Relaxed structures: CaTi2O4

In CaTi2O4, a fraction x of the Ca atoms was replaced by Mg. Every composition used one cell of 14 atoms with 2 of these sites, and the atoms and the lattice relaxed.

CaTi2O4 (Cmcm), relaxed in r2SCAN (our DFT code):
{"group": "Cmcm", "cell": {"a": 3.072, "b": 9.703, "c": 10.032}, "sites": [["Ca", "4c", 0, 0.121, 0.75], ["O", "4a", 0, 0, 0], ["O", "4c", 0, 0.4392, 0.75], ["O", "8f", 0, 0.267, 0.1065], ["Ti", "8f", 0, 0.3764, 0.5639]]}

CaTi2O4 (Cmcm), relaxed in BEEF-vdW (VASP):
{"group": "Cmcm", "cell": {"a": 3.098, "b": 9.834, "c": 10.161}, "sites": [["Ca", "4c", 0, 0.1206, 0.75], ["O", "4a", 0, 0, 0], ["O", "4c", 0, 0.4391, 0.75], ["O", "8f", 0, 0.2674, 0.1063], ["Ti", "8f", 0, 0.3761, 0.5645]]}

CaTi2O4 (Cmcm), relaxed in HISS (our DFT code):
{"group": "Cmcm", "cell": {"a": 3.199, "b": 9.401, "c": 9.902}, "sites": [["Ca", "4c", 0, 0.124, 0.75], ["O", "4a", 0, 0, 0], ["O", "4c", 0, 0.4415, 0.75], ["O", "8f", 0, 0.2684, 0.104], ["Ti", "8f", 0, 0.3799, 0.5599]]}

CaTi2O4 (Cmcm), relaxed in HSE06 (our DFT code):
{"group": "Cmcm", "cell": {"a": 3.21, "b": 9.446, "c": 9.913}, "sites": [["Ca", "4c", 0, 0.1229, 0.75], ["O", "4a", 0, 0, 0], ["O", "4c", 0, 0.4407, 0.75], ["O", "8f", 0, 0.2685, 0.1042], ["Ti", "8f", 0, 0.3793, 0.5599]]}

CaMgTi4O8 (Amm2), relaxed in r2SCAN (our DFT code):
{"group": "Amm2", "cell": {"a": 9.995, "b": 2.968, "c": 9.652}, "sites": [["Ca", "2a", 0, 0, 0.8788], ["Mg", "2b", 0.5, 0, 0.12], ["O", "2a", 0, 0, 0.5627], ["O", "2b", 0.5, 0, 0.4655], ["O", "4c", 0.1466, 0, 0.2677], ["O", "4c", 0.2493, 0, 0.9961], ["O", "4c", 0.3684, 0, 0.7258], ["Ti", "4c", 0.1873, 0, 0.6232], ["Ti", "4c", 0.3216, 0, 0.3737]]}

CaMgTi4O8 (Amm2), relaxed in PBEsol (our DFT code):
{"group": "Amm2", "cell": {"a": 9.979, "b": 2.942, "c": 9.612}, "sites": [["Ca", "2a", 0, 0, 0.8799], ["Mg", "2b", 0.5, 0, 0.1191], ["O", "2a", 0, 0, 0.5637], ["O", "2b", 0.5, 0, 0.4643], ["O", "4c", 0.1454, 0, 0.268], ["O", "4c", 0.25, 0, 0.9963], ["O", "4c", 0.3686, 0, 0.7259], ["Ti", "4c", 0.1868, 0, 0.6238], ["Ti", "4c", 0.3217, 0, 0.3727]]}

CaMgTi4O8 (Amm2), relaxed in BEEF-vdW (VASP):
{"group": "Amm2", "cell": {"a": 10.116, "b": 2.996, "c": 9.768}, "sites": [["Ca", "2a", 0, 0, 0.8788], ["Mg", "2b", 0.5, 0, 0.1196], ["O", "2a", 0, 0, 0.5622], ["O", "2b", 0.5, 0, 0.4657], ["O", "4c", 0.1467, 0, 0.2678], ["O", "4c", 0.2501, 0, 0.9965], ["O", "4c", 0.3683, 0, 0.7258], ["Ti", "4c", 0.187, 0, 0.6234], ["Ti", "4c", 0.3222, 0, 0.3733]]}

CaMgTi4O8 (Amm2), relaxed in HISS (our DFT code):
{"group": "Amm2", "cell": {"a": 9.847, "b": 3.077, "c": 9.409}, "sites": [["Ca", "2a", 0, 0, 0.875], ["Mg", "2b", 0.5, 0, 0.1284], ["O", "2a", 0, 0, 0.5582], ["O", "2b", 0.5, 0, 0.4656], ["O", "4c", 0.1507, 0, 0.2647], ["O", "4c", 0.2359, 0, 0.9904], ["O", "4c", 0.366, 0, 0.7284], ["Ti", "4c", 0.1912, 0, 0.6207], ["Ti", "4c", 0.3164, 0, 0.3823]]}

CaMgTi4O8 (Amm2), relaxed in HSE06 (our DFT code):
{"group": "Amm2", "cell": {"a": 9.91, "b": 3.043, "c": 9.495}, "sites": [["Ca", "2a", 0, 0, 0.8761], ["Mg", "2b", 0.5, 0, 0.1285], ["O", "2a", 0, 0, 0.5586], ["O", "2b", 0.5, 0, 0.4655], ["O", "4c", 0.1505, 0, 0.2639], ["O", "4c", 0.2341, 0, 0.9889], ["O", "4c", 0.3671, 0, 0.729], ["Ti", "4c", 0.1902, 0, 0.6221], ["Ti", "4c", 0.3173, 0, 0.3817]]}

MgTi2O4 (Cmcm), relaxed in HSE06 (our DFT code):
{"group": "Cmcm", "cell": {"a": 2.912, "b": 9.485, "c": 9.838}, "sites": [["Mg", "4c", 0, 0.1219, 0.75], ["O", "4a", 0, 0, 0], ["O", "4c", 0, 0.4661, 0.75], ["O", "8f", 0, 0.2725, 0.1151], ["Ti", "8f", 0, 0.3763, 0.5678]]}
